Relaxed structures: Zr2Si

Biaxial strain was applied to Zr2Si in the (001) plane. Positive strain is tensile. The atoms and the rest of the lattice relaxed, so that the only stress is the imposed one.

Zr2Si (Pnma), -1.2% biaxial strain in the (001) plane, relaxed in r2SCAN (VASP):
{"group": "Pnma", "cell": {"a": 7.022, "b": 3.84, "c": 8.697}, "sites": [["Si", "4c", 0.2414, 0.25, 0.1313], ["Zr", "4c", 0.0447, 0.25, 0.8321], ["Zr", "4c", 0.1363, 0.25, 0.4337]]}

Zr2Si (Pnma), -1.2% biaxial strain in the (001) plane, relaxed in PBEsol (GPAW):
{"group": "Pnma", "cell": {"a": 6.926, "b": 3.755, "c": 8.702}, "sites": [["Si", "4c", 0.2398, 0.25, 0.134], ["Zr", "4c", 0.0488, 0.25, 0.8309], ["Zr", "4c", 0.1358, 0.25, 0.4347]]}

Zr2Si (Pnma), +1.2% biaxial strain in the (001) plane, relaxed in r2SCAN (VASP):
{"group": "Pnma", "cell": {"a": 7.193, "b": 3.933, "c": 8.543}, "sites": [["Si", "4c", 0.2438, 0.25, 0.1306], ["Zr", "4c", 0.041, 0.25, 0.8339], ["Zr", "4c", 0.1358, 0.25, 0.4355]]}

Zr2Si (Pnma), +1.2% biaxial strain in the (001) plane, relaxed in PBEsol (GPAW):
{"group": "Pnma", "cell": {"a": 7.095, "b": 3.846, "c": 8.546}, "sites": [["Si", "4c", 0.241, 0.25, 0.1314], ["Zr", "4c", 0.0452, 0.25, 0.832], ["Zr", "4c", 0.1349, 0.25, 0.4349]]}

Zr2Si (Pnma), +2.4% biaxial strain in the (001) plane, relaxed in r2SCAN (VASP):
{"group": "Pnma", "cell": {"a": 7.278, "b": 3.98, "c": 8.47}, "sites": [["Si", "4c", 0.2454, 0.25, 0.1308], ["Zr", "4c", 0.0392, 0.25, 0.8346], ["Zr", "4c", 0.1358, 0.25, 0.4369]]}

Zr2Si (Pnma), +2.4% biaxial strain in the (001) plane, relaxed in PBEsol (GPAW):
{"group": "Pnma", "cell": {"a": 7.179, "b": 3.892, "c": 8.472}, "sites": [["Si", "4c", 0.2422, 0.25, 0.1308], ["Zr", "4c", 0.0432, 0.25, 0.8326], ["Zr", "4c", 0.1347, 0.25, 0.4355]]}

Zr2Si (Pnma), +2.4% biaxial strain in the (001) plane, other dimensions held, relaxed in r2SCAN (VASP):
{"group": "Pnma", "cell": {"a": 7.278, "b": 3.98, "c": 8.619}, "sites": [["Si", "4c", 0.2451, 0.25, 0.1308], ["Zr", "4c", 0.0397, 0.25, 0.8345], ["Zr", "4c", 0.136, 0.25, 0.4359]]}

Zr2Si (Pnma), +2.4% biaxial strain in the (001) plane, other dimensions held, relaxed in PBEsol (GPAW):
{"group": "Pnma", "cell": {"a": 7.179, "b": 3.892, "c": 8.623}, "sites": [["Si", "4c", 0.2423, 0.25, 0.1312], ["Zr", "4c", 0.0437, 0.25, 0.8324], ["Zr", "4c", 0.1351, 0.25, 0.4347]]}
